Relaxed structures: NbSnS4

In a sheet of NbSnS4, a fraction x of the Sn atoms was replaced by Pt. Every composition used one cell of 12 atoms with 2 of these sites, and the atoms and the in-plane lattice relaxed.

A sheet of NbSnS4, relaxed in PBE (Quantum ESPRESSO):
12
Lattice="3.5552 6.5191 0 -7.1103 0 0 0 0 15.9695" pbc="T T F"
S -5.333 1.248 6.537
S -1.778 1.248 6.537
S -3.555 4.283 6.549
S 0 4.283 6.549
Sn -3.555 0 7.985
Sn 0 0 7.985
Nb -1.778 3.26 7.985
Nb 1.778 3.26 7.985
S -3.555 2.236 9.42
S 0 2.236 9.42
S -1.778 5.271 9.432
S 1.778 5.271 9.432

A sheet of Nb2SnPtS8, unstable to distortion according to a learned potential, relaxed in PBE (Quantum ESPRESSO):
12
Lattice="3.5384 6.3236 0 -7.0769 0 0 0 0 15.868" pbc="T T F"
S -5.424 1.114 6.546
S -1.653 1.114 6.546
S 0 4.149 6.473
S -3.538 4.293 6.555
Sn -3.538 0 7.934
Pt 0 0 7.934
Nb -1.769 3.162 7.934
Nb 1.769 3.162 7.934
S 0 2.031 9.313
S -1.885 5.209 9.322
S 1.885 5.209 9.322
S -3.538 2.175 9.395

A sheet of NbPtS4, relaxed in PBE (Quantum ESPRESSO):
12
Lattice="3.5279 6.036 0 -7.0557 0 0 0 0 15.8496" pbc="T T F"
S -3.528 4.068 6.498
S 0 4.068 6.498
S -5.292 0.964 6.564
S -1.764 0.964 6.564
Pt -3.528 0 7.925
Pt 0 0 7.925
Nb -1.764 3.018 7.925
Nb 1.764 3.018 7.925
S -1.764 5.072 9.286
S 1.764 5.072 9.286
S -3.528 1.968 9.352
S 0 1.968 9.352
